Relaxed structures: Zr2Pt2S3Se5

In Zr2Pt2S3Se5, a fraction x of the S atoms was replaced by Te. Every composition used one cell of 12 atoms with 3 of these sites, and the atoms and the lattice relaxed.

Zr2Pt2TeS2Se5 (Pm), relaxed in rev-vdW-DF2 (VASP):
{"group": "Pm", "cell": {"a": 6.442, "b": 3.72, "c": 11.369, "beta": 90.02}, "sites": [["Pt", "1a", 0.9998, 0, 0.497], ["Pt", "1b", 0.4995, 0.5, 0.4947], ["S", "1a", 0.3305, 0, 0.3917], ["S", "1b", 0.8355, 0.5, 0.3932], ["Se", "1a", 0.3348, 0, 0.8528], ["Se", "1a", 0.6647, 0, 0.6101], ["Se", "1b", 0.1659, 0.5, 0.1394], ["Se", "1b", 0.1681, 0.5, 0.611], ["Se", "1b", 0.8316, 0.5, 0.8548], ["Te", "1a", 0.6684, 0, 0.1645], ["Zr", "1a", 0.005, 0, 0.996], ["Zr", "1b", 0.4963, 0.5, 0.9949]]}

Zr2Pt2Te2SSe5 (Pm), relaxed in rev-vdW-DF2 (VASP):
{"group": "Pm", "cell": {"a": 6.543, "b": 3.778, "c": 11.641, "beta": 91.12}, "sites": [["Pt", "1a", 0.9853, 0, 0.5045], ["Pt", "1b", 0.5007, 0.5, 0.5036], ["S", "1b", 0.8222, 0.5, 0.4073], ["Se", "1a", 0.3379, 0, 0.8543], ["Se", "1a", 0.6599, 0, 0.6233], ["Se", "1b", 0.1662, 0.5, 0.6098], ["Se", "1b", 0.1764, 0.5, 0.1283], ["Se", "1b", 0.8326, 0.5, 0.8558], ["Te", "1a", 0.3212, 0, 0.3769], ["Te", "1a", 0.6829, 0, 0.1553], ["Zr", "1a", 0.0115, 0, 0.9898], ["Zr", "1b", 0.5031, 0.5, 0.9911]]}

Zr2Pt2Te3Se5 (Pm), relaxed in rev-vdW-DF2 (VASP):
{"group": "Pm", "cell": {"a": 6.674, "b": 3.857, "c": 11.671, "beta": 90.12}, "sites": [["Pt", "1a", 0.9995, 0, 0.5125], ["Pt", "1b", 0.4989, 0.5, 0.5081], ["Se", "1a", 0.3353, 0, 0.8542], ["Se", "1a", 0.6636, 0, 0.6212], ["Se", "1b", 0.1667, 0.5, 0.1242], ["Se", "1b", 0.1688, 0.5, 0.6227], ["Se", "1b", 0.8314, 0.5, 0.8579], ["Te", "1a", 0.3285, 0, 0.3868], ["Te", "1a", 0.6688, 0, 0.1475], ["Te", "1b", 0.8362, 0.5, 0.3895], ["Zr", "1a", 0.0071, 0, 0.9878], ["Zr", "1b", 0.495, 0.5, 0.9877]]}
